Crystal record: Hf2Te3OCl4 (Cm)

This crystal was derived from HfS2Cl2 (C2/m) by replacing 75% of the S by Te in an ordered pattern, then replacing S by O.

How was it computed?
We optimised the atoms and lattice with plane-wave HSE06+D3 in VASP, keeping the symmetry. We then ran G0W0@r2SCAN (VASP) on the result. For comparison we relaxed it with r2SCAN+D3(BJ) (VASP).

Computing times, on virtual CPUs of a shared Intel Xeon server
Method | k-points | One run
HSE06+D3 (VASP) | 3×3×2 | 4.8 min on 12 CPUs
r2SCAN+D3(BJ) (VASP) | 5×5×4 | 4.9 min on 2 CPUs
r2SCAN-L (VASP) | 5×5×4 | 5 min on 2 CPUs
HSEsol (VASP) | 3×3×2 | 2.1 min on 16 CPUs
G0W0@r2SCAN (VASP) | 3×3×2 | 16 min on 16 CPUs
evGW0@r2SCAN (VASP) | 2×2×2 | 10 min on 16 CPUs
One run is the wall time to compute the 10-atom cell from scratch, at fixed geometry with those k-points, plus any analysis of its bands, orbitals and charges, which differs between methods. Semilocal runs correct the energies, forces and stresses of HSE06+D3 (VASP) for a coarse k-mesh, and a single run's time leaves them out.

An atom moved by 1.0 Å as the cell relaxed, so its bonds may not be those that it was built with. The G0W0@r2SCAN gap is rough, as its basis and k-mesh aren't fully converged. Spin-orbit coupling is left out of the properties listed below, though the crystal holds Te. HSE06+D3 (VASP): In tests on layered crystals, this functional mostly had a layer's own lattice within 1%, but put the layers 2 to 3% too far apart. The HSE06+D3 k-mesh is coarse, which can put its gap about 0.05 eV off.

What does the calculation predict?
Property | HSE06+D3 | G0W0@r2SCAN | r2SCAN+D3(BJ)
Band gap (eV) | 1.98 | 2.38 | 1.32
Formation energy (eV/atom) | n/a | n/a | −1.672
Volume per atom (Å³) | 26.25 | n/a | 25.90
Harmonic-mean electron mass (m_e) | n/a | n/a | 0.951

In HSE06+D3 the gap is direct; the valence edge is mainly Te p; the conduction edge is mainly Te p. The self-consistent evGW0@r2SCAN in the program VASP gives a band gap of 2.50 eV. The machine-learned potential SevenNet-l3i5+D3(BJ) has no result, as it relaxes the crystal to another structure.

Where are the atoms?
The crystal is monoclinic (Cm). Its primitive cell in extended XYZ format, in Å:
10
Lattice="3.2085 -5.9948 0.0675 3.2085 5.9948 0.0675 -2.5103 0 6.7715" pbc="T T T"
Te 0.417 0 2.51
Te 4.623 0 4.297
Te -0.388 0 6.506
O 2.871 0 6.578
Cl 1.88 -2.676 5.444
Cl 4.38 -2.578 1.763
Cl 4.38 2.578 1.763
Cl 1.88 2.676 5.444
Hf 2.953 -4.277 0.18
Hf 2.953 4.277 0.18